Relaxed structures: Sc2Pd5Al

In Sc2Pd5Al, one Pd atom in 20 (next to 2 Al, 7 Pd and 4 Sc) was replaced by Co, Cd or Pt. All runs used one cell of 32 atoms, in which the atoms and the lattice relaxed.

Co substituting for Pd (next to 2 Al, 7 Pd and 4 Sc) in Sc2Pd5Al (Pbam), 1 in 20, relaxed in r2SCAN:
32
Lattice="-5.5728 0.0032 -4.1024 5.5728 -0.0032 -4.1024 0.0062 -10.9088 0" pbc="T T T"
Pd -0.005 -10.903 -6.156
Al 2.773 -10.9 -6.16
Pd 2.409 -8.226 -6.154
Pd -0.367 -8.107 -6.155
Al 0.059 -5.502 -6.196
Pd 2.782 -5.458 -6.158
Pd 0.375 -2.793 -6.157
Pd -2.411 -2.665 -6.148
Pd 3.818 -9.758 -4.102
Pd -1.741 -9.749 -4.102
Sc 1.011 -9.357 -4.102
Sc -4.567 -9.277 -4.102
Sc -1.838 -6.979 -4.102
Sc 3.881 -6.982 -4.102
Co -4.51 -6.615 -4.102
Pd 1.05 -6.608 -4.102
Pd -1.008 -4.323 -4.102
Pd 4.534 -4.309 -4.102
Sc -3.811 -3.992 -4.102
Sc 1.776 -3.912 -4.102
Sc -1.021 -1.549 -4.102
Sc 4.554 -1.545 -4.102
Pd -3.838 -1.15 -4.102
Pd 1.738 -1.15 -4.102
Pd 2.409 -8.226 -2.051
Pd -0.367 -8.107 -2.05
Pd -2.411 -2.665 -2.057
Pd -0.005 -10.903 -2.049
Al 2.773 -10.9 -2.044
Al 0.059 -5.502 -2.008
Pd 2.782 -5.458 -2.047
Pd 0.375 -2.793 -2.048

Co substituting for Pd (next to 2 Al, 7 Pd and 4 Sc) in Sc2Pd5Al (Pbam), 1 in 20, relaxed in PBEsol:
32
Lattice="-5.5306 0.0014 -4.0717 5.5306 -0.0014 -4.0717 0.0027 -10.8464 0" pbc="T T T"
Pd -0.006 -10.841 -6.11
Al 2.751 -10.838 -6.114
Pd 2.397 -8.17 -6.106
Pd -0.358 -8.069 -6.106
Al 0.049 -5.467 -6.148
Pd 2.76 -5.427 -6.108
Pd 0.363 -2.769 -6.112
Pd -2.403 -2.66 -6.1
Pd -1.721 -9.686 -4.072
Pd 3.799 -9.693 -4.072
Sc 1.01 -9.307 -4.072
Sc -4.524 -9.228 -4.072
Sc -1.819 -6.938 -4.072
Sc 3.857 -6.94 -4.072
Co -4.466 -6.59 -4.072
Pd 1.048 -6.577 -4.072
Pd -1.016 -4.288 -4.072
Pd 4.487 -4.27 -4.072
Sc -3.791 -3.973 -4.072
Sc 1.752 -3.892 -4.072
Sc -1.02 -1.538 -4.072
Sc 4.511 -1.532 -4.072
Pd -3.818 -1.156 -4.072
Pd 1.717 -1.153 -4.072
Pd -0.006 -10.841 -2.033
Al 2.751 -10.838 -2.029
Pd 2.397 -8.17 -2.038
Pd -0.358 -8.069 -2.037
Al 0.049 -5.467 -1.996
Pd 2.76 -5.427 -2.035
Pd 0.363 -2.769 -2.032
Pd -2.403 -2.66 -2.043

Cd substituting for Pd (next to 2 Al, 7 Pd and 4 Sc) in Sc2Pd5Al (Pbam), 1 in 20, relaxed in r2SCAN:
32
Lattice="-5.6151 -0.0028 -4.1329 5.6151 0.0028 -4.1329 -0.0056 -11.0454 0" pbc="T T T"
Pd 2.414 -8.366 -6.233
Pd -0.406 -8.243 -6.239
Pd -2.834 -5.514 -6.165
Pd 0.411 -2.79 -6.184
Pd -2.401 -2.703 -6.211
Al -2.786 -0.007 -6.205
Pd 0.007 -0.009 -6.182
Al -0.088 -5.434 -6.143
Pd -1.772 -9.907 -4.133
Pd 3.828 -9.887 -4.133
Sc -4.627 -9.638 -4.133
Sc 1.011 -9.469 -4.133
Sc -1.674 -7.129 -4.133
Sc 3.717 -7.075 -4.133
Cd -4.559 -6.747 -4.133
Pd 1.022 -6.67 -4.133
Pd 4.604 -4.375 -4.133
Pd -1.071 -4.31 -4.133
Sc 1.813 -3.962 -4.133
Sc -3.829 -3.889 -4.133
Sc -0.993 -1.559 -4.133
Sc 4.611 -1.567 -4.133
Pd -3.818 -1.175 -4.133
Pd 1.794 -1.149 -4.133
Pd -2.834 -5.514 -2.1
Al -0.088 -5.434 -2.122
Pd 0.411 -2.79 -2.082
Pd -2.401 -2.703 -2.055
Al -2.786 -0.007 -2.061
Pd 0.007 -0.009 -2.083
Pd 2.414 -8.366 -2.033
Pd -0.406 -8.243 -2.026

Cd substituting for Pd (next to 2 Al, 7 Pd and 4 Sc) in Sc2Pd5Al (Pbam), 1 in 20, relaxed in PBEsol:
32
Lattice="-5.5713 -0.0005 -4.1038 5.5713 0.0005 -4.1038 -0.0011 -10.9745 0" pbc="T T T"
Pd 2.405 -8.305 -6.185
Pd -0.393 -8.201 -6.189
Pd -2.39 -2.692 -6.166
Al -2.767 -0.005 -6.161
Pd -2.804 -5.477 -6.127
Al -0.076 -5.405 -6.102
Pd 0.4 -2.765 -6.14
Pd 0.005 -0.009 -6.139
Pd -1.751 -9.833 -4.104
Pd 3.81 -9.816 -4.104
Sc -4.583 -9.568 -4.104
Sc 1.011 -9.412 -4.104
Sc -1.658 -7.078 -4.104
Sc 3.704 -7.031 -4.104
Cd -4.515 -6.704 -4.104
Pd 1.029 -6.642 -4.104
Pd -1.068 -4.276 -4.104
Pd 4.561 -4.336 -4.104
Sc -3.804 -3.867 -4.104
Sc 1.795 -3.937 -4.104
Sc 4.57 -1.556 -4.104
Sc -0.994 -1.548 -4.104
Pd -3.798 -1.172 -4.104
Pd 1.771 -1.152 -4.104
Pd -2.804 -5.477 -2.081
Al -0.076 -5.405 -2.105
Pd 0.4 -2.765 -2.067
Pd 0.005 -0.009 -2.069
Pd 2.405 -8.305 -2.022
Pd -0.393 -8.201 -2.019
Pd -2.39 -2.692 -2.042
Al -2.767 -0.005 -2.047

Pt substituting for Pd (next to 2 Al, 7 Pd and 4 Sc) in Sc2Pd5Al (Pbam), 1 in 20, relaxed in r2SCAN:
32
Lattice="-5.5918 0.005 -4.121 5.5918 -0.005 -4.121 0.0099 -10.9492 0" pbc="T T T"
Pd 2.411 -8.271 -6.174
Pd -0.384 -8.159 -6.17
Pd -2.763 -5.473 -6.19
Al 0.032 -5.486 -6.188
Pd 0.393 -2.8 -6.183
Pd -2.406 -2.671 -6.177
Pd -0.016 -0.001 -6.182
Al 2.777 -0.003 -6.183
Pd -1.763 -9.801 -4.121
Pd 3.822 -9.804 -4.121
Sc -4.587 -9.381 -4.121
Sc 1.006 -9.401 -4.121
Sc -1.791 -7.023 -4.121
Sc 3.83 -7.026 -4.121
Pt -4.554 -6.609 -4.121
Pd 1.046 -6.626 -4.121
Pd -1.008 -4.326 -4.121
Pd 4.556 -4.308 -4.121
Sc -3.791 -3.929 -4.121
Sc 1.802 -3.924 -4.121
Sc -1.013 -1.551 -4.121
Sc 4.581 -1.552 -4.121
Pd 1.753 -1.154 -4.121
Pd -3.837 -1.147 -4.121
Pd 2.411 -8.271 -2.068
Pd -0.384 -8.159 -2.072
Pd -2.763 -5.473 -2.052
Al 0.032 -5.486 -2.054
Pd 0.393 -2.8 -2.059
Pd -2.406 -2.671 -2.065
Pd -0.016 -0.001 -2.06
Al 2.777 -0.003 -2.059

Pt substituting for Pd (next to 2 Al, 7 Pd and 4 Sc) in Sc2Pd5Al (Pbam), 1 in 20, relaxed in PBEsol:
32
Lattice="-5.5509 0.0048 -4.0871 5.5509 -0.0048 -4.0871 0.0094 -10.8937 0" pbc="T T T"
Pd 2.403 -8.221 -6.126
Pd -0.371 -8.126 -6.123
Al 0.025 -5.455 -6.135
Pd -2.749 -5.446 -6.137
Pd 0.381 -2.776 -6.132
Pd -2.397 -2.668 -6.127
Pd -0.014 -0.001 -6.131
Al 2.76 -0.003 -6.132
Pd -1.739 -9.742 -4.087
Pd 3.805 -9.745 -4.087
Sc 1.007 -9.355 -4.087
Sc -4.545 -9.339 -4.087
Sc -1.767 -6.986 -4.087
Sc 3.806 -6.988 -4.087
Pt -4.51 -6.588 -4.087
Pd 1.045 -6.601 -4.087
Pd -1.013 -4.293 -4.087
Pd 4.514 -4.28 -4.087
Sc -3.773 -3.911 -4.087
Sc 1.779 -3.906 -4.087
Sc -1.012 -1.541 -4.087
Sc 4.54 -1.543 -4.087
Pd -3.816 -1.15 -4.087
Pd 1.734 -1.156 -4.087
Pd -0.371 -8.126 -2.051
Pd 2.403 -8.221 -2.048
Al 0.025 -5.455 -2.039
Pd -2.749 -5.446 -2.037
Pd 0.381 -2.776 -2.042
Pd -2.397 -2.668 -2.048
Pd -0.014 -0.001 -2.043
Al 2.76 -0.003 -2.042
